Relaxed structures: TiSiO4

One point defect at a time was put into TiSiO4: O vacancy (next to 1 Si and 2 Ti); Ti vacancy. The perfect cell has 24 atoms. Its lattice was held, and the atoms relaxed.

A neutral O vacancy (next to 1 Si and 2 Ti) in TiSiO4 (Pnc2), 24-atom cell, relaxed in PBE (VASP):
23
Lattice="-4.7588 -4.4024 0 4.7588 -4.4024 0 0 -4.4024 5.2244" pbc="T T T"
O -1.482 -7.868 0.597
O 1.482 -5.293 0.636
O -3.3 -5.311 0.666
O -1.467 -3.499 0.704
Si 0.004 -8.769 0.798
Si 0.013 -4.39 0.808
Ti 2.418 -6.553 1.646
Ti -2.398 -6.61 1.654
O 0.757 -7.668 2.05
O 3.998 -5.516 2.017
O 0.739 -3.288 2.049
O -0.751 -5.517 2.071
O 1.435 -10.118 3.273
O -1.479 -7.513 3.263
O 1.531 -5.752 3.288
Si -0.047 -11.041 3.44
Si 0.017 -6.633 3.41
Ti 2.408 -8.819 4.186
Ti -2.372 -8.811 4.284
O 0.743 -7.746 4.645
O -0.746 -5.441 4.616
O -0.771 -9.871 4.659
O -4.014 -7.753 4.668

A neutral Ti vacancy in TiSiO4 (Pnc2), 24-atom cell, spin-polarized, relaxed in PBE (VASP):
23
Lattice="-4.7588 -4.4024 0 4.7588 -4.4024 0 0 -4.4024 5.2244" pbc="T T T"
O -1.468 -7.845 0.683
O 1.468 -5.362 0.683
O -3.282 -5.256 0.655
O -1.477 -3.549 0.655
Si -0.049 -8.778 0.778
Si 0.049 -4.429 0.778
Ti -2.405 -6.64 1.627
Ti 2.405 -6.567 1.627
O 4.036 -5.496 2.015
O 0.723 -3.309 2.015
O 0.705 -7.669 2.056
O -0.705 -5.538 2.056
O 1.446 -10.105 3.232
O 3.313 -7.504 3.232
O -1.555 -7.446 3.281
O 1.555 -5.761 3.281
Si 0 -11.006 3.446
Si 0 -6.604 3.385
Ti -2.379 -8.805 4.276
O -0.733 -9.865 4.637
O -4.026 -7.745 4.637
O 0.593 -7.649 4.7
O -0.593 -5.558 4.7
